Crystal record: Ti3AlB2 (P63/mmc)

This crystal was derived from Ti3AlC2 (P63/mmc) by replacing C by B.

We optimised the atoms and lattice with plane-wave PBE in Quantum ESPRESSO, keeping the symmetry. We then ran r2SCAN (GPAW) on the result. For comparison we relaxed it with the machine-learned potential PET-MAD-S 1.6.

Computing times, on virtual CPUs of a shared server
Method | k-points | One run
PBE (Quantum ESPRESSO) | 12×12×2 | 1.7 min on 6 CPUs
r2SCAN (GPAW) | 12×12×2 | not given
PET-MAD-S 1.6 | n/a | under 1 s on 1 CPU
One run is the wall time to compute the 12-atom cell from scratch, at fixed geometry with those k-points, plus any analysis of its bands, orbitals and charges, which differs between methods.

The density of states is a broadened average over interpolated bands, and can be 20% or more from the value at the Fermi level itself.

The crystal is hexagonal (P63/mmc). Its primitive cell in extended XYZ format, in Å:
12
Lattice="3.1382 0 0 -1.5691 2.7178 0 0 0 19.5431" pbc="T T T"
B 0 1.812 8.413
B 1.569 0.906 18.185
B 0 1.812 1.358
B 1.569 0.906 11.13
Al 0 0 14.657
Al 0 0 4.886
Ti 1.569 0.906 7.183
Ti 0 1.812 16.954
Ti 0 1.812 12.36
Ti 1.569 0.906 2.589
Ti 0 0 9.772
Ti 0 0 0

Method | Formation energy (eV/atom) | Volume per atom (Å³) | Bulk modulus (GPa) | Density of states within 0.4 eV of E_F (states/eV per atom)
PBE | −0.353 | 13.89 | n/a | 0.67
PET-MAD-S 1.6 | −0.375 | 13.80 | 117 | n/a
r2SCAN | n/a | n/a | n/a | 0.59

It has no band gap in PBE, and the states at the Fermi level are mainly Ti d.

At 0 K, PET-MAD-S 1.6 finds no imaginary vibration in a supercell of 48 atoms.